Relaxed structures: Zr6NbAu

In Zr6NbAu, one Au atom in 4 was replaced by Ga or In. All runs used one cell of 32 atoms, in which the atoms and the lattice relaxed.

Zr6NbAu (C2/m), relaxed in r2SCAN (VASP):
{"group": "C2/m", "cell": {"a": 6.724, "b": 6.723, "c": 8.313, "beta": 113.83}, "sites": [["Au", "2b", 0, 0.5, 0], ["Nb", "2a", 0, 0, 0], ["Zr", "4i", 0.2412, 0, 0.4823], ["Zr", "8j", 0.1363, 0.2499, 0.7722]]}

Zr6NbAu (C2/m), relaxed in PBEsol (VASP):
{"group": "C2/m", "cell": {"a": 6.64, "b": 6.639, "c": 8.193, "beta": 113.86}, "sites": [["Au", "2b", 0, 0.5, 0], ["Nb", "2a", 0, 0, 0], ["Zr", "4i", 0.242, 0, 0.4844], ["Zr", "8j", 0.1353, 0.25, 0.7701]]}

Ga substituting for Au in Zr6NbAu (C2/m), 1 in 4, relaxed in r2SCAN (VASP):
{"group": "C2/m", "cell": {"a": 13.358, "b": 13.345, "c": 8.387, "beta": 113.49}, "sites": [["Au", "2b", 0, 0.5, 0], ["Au", "4e", 0.25, 0.25, 0], ["Ga", "2a", 0, 0, 0], ["Nb", "4g", 0, 0.2472, 0], ["Nb", "4i", 0.2469, 0, 0.9988], ["Zr", "4i", 0.1281, 0.5, 0.5157], ["Zr", "4i", 0.1298, 0, 0.5152], ["Zr", "8j", 0.0678, 0.1247, 0.7717], ["Zr", "8j", 0.0686, 0.3747, 0.7725], ["Zr", "8j", 0.1209, 0.251, 0.4833], ["Zr", "8j", 0.182, 0.1248, 0.228], ["Zr", "8j", 0.1826, 0.3746, 0.2277]]}

Ga substituting for Au in Zr6NbAu (C2/m), 1 in 4, relaxed in PBEsol (VASP):
{"group": "C2/m", "cell": {"a": 13.197, "b": 13.195, "c": 8.263, "beta": 113.59}, "sites": [["Au", "2b", 0, 0.5, 0], ["Au", "4e", 0.25, 0.25, 0], ["Ga", "2a", 0, 0, 0], ["Nb", "4g", 0, 0.248, 0], ["Nb", "4i", 0.2477, 0, 0.9994], ["Zr", "4i", 0.1282, 0.5, 0.5145], ["Zr", "4i", 0.1283, 0, 0.5124], ["Zr", "8j", 0.0675, 0.1246, 0.7708], ["Zr", "8j", 0.0677, 0.3746, 0.7701], ["Zr", "8j", 0.1215, 0.2505, 0.4855], ["Zr", "8j", 0.1822, 0.1248, 0.2293], ["Zr", "8j", 0.1832, 0.3748, 0.2299]]}

In substituting for Au in Zr6NbAu (C2/m), 1 in 4, relaxed in r2SCAN (VASP):
{"group": "C2/m", "cell": {"a": 13.436, "b": 13.432, "c": 8.378, "beta": 113.64}, "sites": [["Au", "2b", 0, 0.5, 0], ["Au", "4e", 0.25, 0.25, 0], ["In", "2a", 0, 0, 0], ["Nb", "4g", 0, 0.2477, 0], ["Nb", "4i", 0.2473, 0, 0.9986], ["Zr", "4i", 0.1272, 0.5, 0.5152], ["Zr", "4i", 0.1297, 0, 0.5112], ["Zr", "8j", 0.0689, 0.375, 0.7739], ["Zr", "8j", 0.0704, 0.1279, 0.7666], ["Zr", "8j", 0.12, 0.252, 0.4804], ["Zr", "8j", 0.1829, 0.375, 0.2279], ["Zr", "8j", 0.1867, 0.1284, 0.2315]]}

In substituting for Au in Zr6NbAu (C2/m), 1 in 4, relaxed in PBEsol (VASP):
{"group": "C2/m", "cell": {"a": 13.271, "b": 13.263, "c": 8.262, "beta": 113.71}, "sites": [["Au", "2b", 0, 0.5, 0], ["Au", "4e", 0.25, 0.25, 0], ["In", "2a", 0, 0, 0], ["Nb", "4g", 0, 0.2482, 0], ["Nb", "4i", 0.248, 0, 0.999], ["Zr", "4i", 0.1269, 0.5, 0.5136], ["Zr", "4i", 0.1287, 0, 0.5092], ["Zr", "8j", 0.0681, 0.3749, 0.7716], ["Zr", "8j", 0.0697, 0.1276, 0.7652], ["Zr", "8j", 0.1207, 0.2515, 0.4825], ["Zr", "8j", 0.1832, 0.3752, 0.2298], ["Zr", "8j", 0.1868, 0.128, 0.2334]]}
